Relaxed structures: GeSb2SeTe3

Biaxial strain was applied to GeSb2SeTe3 in the (001) plane. Positive strain is tensile. Indices refer to the conventional cell of the ordered crystal (Pm). On the hexagonal axes of the simpler crystal in which Se and Te aren't told apart, (001) is of the type {0001}. The atoms and the rest of the lattice relaxed, so that the only stress is the imposed one.

GeSb2SeTe3 (Pm), relaxed in rev-vdW-DF2 (VASP):
{"group": "Pm", "cell": {"a": 7.285, "b": 4.219, "c": 13.854, "beta": 100.34}, "sites": [["Ge", "1a", 0.556, 0, 0.7063], ["Ge", "1b", 0.079, 0.5, 0.7053], ["Sb", "1a", 0.0071, 0, 0.0002], ["Sb", "1a", 0.4163, 0, 0.2744], ["Sb", "1b", 0.4926, 0.5, 0.9946], ["Sb", "1b", 0.9365, 0.5, 0.2852], ["Se", "1b", 0.2107, 0.5, 0.1329], ["Se", "1b", 0.3695, 0.5, 0.6148], ["Te", "1a", 0.1451, 0, 0.414], ["Te", "1a", 0.2864, 0, 0.8626], ["Te", "1a", 0.7146, 0, 0.1363], ["Te", "1a", 0.866, 0, 0.6022], ["Te", "1b", 0.6288, 0.5, 0.402], ["Te", "1b", 0.7914, 0.5, 0.8692]]}

GeSb2SeTe3 (Pm), -1% biaxial strain in the (001) plane, relaxed in rev-vdW-DF2 (VASP):
{"group": "Pm", "cell": {"a": 7.212, "b": 4.177, "c": 14.007, "beta": 100.15}, "sites": [["Ge", "1a", 0.5569, 0, 0.707], ["Ge", "1b", 0.0781, 0.5, 0.7061], ["Sb", "1a", 0.0075, 0, 0.9996], ["Sb", "1a", 0.4155, 0, 0.2729], ["Sb", "1b", 0.4925, 0.5, 0.995], ["Sb", "1b", 0.9368, 0.5, 0.2853], ["Se", "1b", 0.211, 0.5, 0.1326], ["Se", "1b", 0.3699, 0.5, 0.6159], ["Te", "1a", 0.1456, 0, 0.4137], ["Te", "1a", 0.2865, 0, 0.8628], ["Te", "1a", 0.7149, 0, 0.1364], ["Te", "1a", 0.8655, 0, 0.6025], ["Te", "1b", 0.628, 0.5, 0.4007], ["Te", "1b", 0.7914, 0.5, 0.8695]]}

GeSb2SeTe3 (Pm), -2% biaxial strain in the (001) plane, relaxed in rev-vdW-DF2 (VASP):
{"group": "Pm", "cell": {"a": 7.139, "b": 4.135, "c": 14.16, "beta": 99.97}, "sites": [["Ge", "1a", 0.5578, 0, 0.7077], ["Ge", "1b", 0.077, 0.5, 0.7067], ["Sb", "1a", 0.0078, 0, 0.999], ["Sb", "1a", 0.4147, 0, 0.2715], ["Sb", "1b", 0.4924, 0.5, 0.9954], ["Sb", "1b", 0.9374, 0.5, 0.2855], ["Se", "1b", 0.211, 0.5, 0.1322], ["Se", "1b", 0.3701, 0.5, 0.617], ["Te", "1a", 0.1463, 0, 0.4135], ["Te", "1a", 0.2867, 0, 0.863], ["Te", "1a", 0.7154, 0, 0.1366], ["Te", "1a", 0.865, 0, 0.6027], ["Te", "1b", 0.6271, 0.5, 0.3994], ["Te", "1b", 0.7913, 0.5, 0.8698]]}

GeSb2SeTe3 (Pm), -3% biaxial strain in the (001) plane, relaxed in rev-vdW-DF2 (VASP):
{"group": "Pm", "cell": {"a": 7.066, "b": 4.093, "c": 14.308, "beta": 99.81}, "sites": [["Ge", "1a", 0.5591, 0, 0.7086], ["Ge", "1b", 0.0764, 0.5, 0.7071], ["Sb", "1a", 0.0081, 0, 0.9985], ["Sb", "1a", 0.4135, 0, 0.2703], ["Sb", "1b", 0.4925, 0.5, 0.9957], ["Sb", "1b", 0.938, 0.5, 0.286], ["Se", "1b", 0.2109, 0.5, 0.1316], ["Se", "1b", 0.3708, 0.5, 0.6178], ["Te", "1a", 0.1466, 0, 0.4138], ["Te", "1a", 0.2868, 0, 0.863], ["Te", "1a", 0.7158, 0, 0.1369], ["Te", "1a", 0.8646, 0, 0.6027], ["Te", "1b", 0.6258, 0.5, 0.3982], ["Te", "1b", 0.7912, 0.5, 0.8699]]}

GeSb2SeTe3 (Pm), -3% biaxial strain in the (001) plane, other dimensions held, relaxed in rev-vdW-DF2 (VASP):
{"group": "Pm", "cell": {"a": 7.066, "b": 4.093, "c": 13.848, "beta": 100.02}, "sites": [["Ge", "1a", 0.5588, 0, 0.7073], ["Ge", "1b", 0.0768, 0.5, 0.7059], ["Sb", "1a", 0.007, 0, 0.9972], ["Sb", "1a", 0.4144, 0, 0.2743], ["Sb", "1b", 0.4922, 0.5, 0.9945], ["Sb", "1b", 0.9389, 0.5, 0.29], ["Se", "1b", 0.2106, 0.5, 0.132], ["Se", "1b", 0.3706, 0.5, 0.6132], ["Te", "1a", 0.149, 0, 0.4207], ["Te", "1a", 0.2855, 0, 0.8583], ["Te", "1a", 0.7159, 0, 0.1377], ["Te", "1a", 0.8637, 0, 0.5992], ["Te", "1b", 0.6266, 0.5, 0.4056], ["Te", "1b", 0.7899, 0.5, 0.8639]]}
